Computed properties of LaTiRu2O6 (R3)

LaTiRu2O6 was modelled from LaBiRu2O6 (R3; itself made from BiFeO3 by substitution) by replacing Bi by Ti.

PBE: plane-wave DFT (VASP), gave the structure
MACE-MPA-0: machine-learned potential, relaxed for itself

Computing times, on virtual CPUs of a shared server
Method | k-points | One run
PBE (VASP) | 7×7×7 | 4.1 min on 4 CPUs
MACE-MPA-0 | n/a | under 1 s on 1 CPU
One run is the wall time to compute the 10-atom cell from scratch, at fixed geometry with those k-points, plus any analysis of its bands, orbitals and charges, which differs between methods.

The density of states is a broadened average over interpolated bands, and can be 20% or more from the value at the Fermi level itself. PBE often misses the gap of magnetic compounds like this one. The spins were started parallel, and another order may lie lower.

data_LaTiRu2O6
_symmetry_space_group_name_H-M 'R3'
_symmetry_Int_Tables_number 146
_cell_length_a 5.338
_cell_length_b 5.338
_cell_length_c 14.645
_cell_angle_alpha 90
_cell_angle_beta 90
_cell_angle_gamma 120
loop_
_atom_site_label
_atom_site_fract_x
_atom_site_fract_y
_atom_site_fract_z
O1 0.3659 0.2784 0.222
O2 0.3437 0.0064 0.0387
Ru1 0 0 0.7865
Ru2 0 0 0.2922
La1 0 0 0.4991
Ti1 0 0 0.9863

Property | PBE | MACE-MPA-0
Formation energy (eV/atom) | −1.997 | −2.088
Spin moment per atom (μB) | 0.10 | n/a
Volume per atom (Å³) | 12.05 | 12.08
Bulk modulus (GPa) | n/a | 174
Density of states at E_F (states/eV per atom) | 0.56 | n/a

It has no band gap in PBE, and the states at the Fermi level are mainly Ru d.

At 0 K, MACE-MPA-0 finds no imaginary vibration in a supercell of 80 atoms.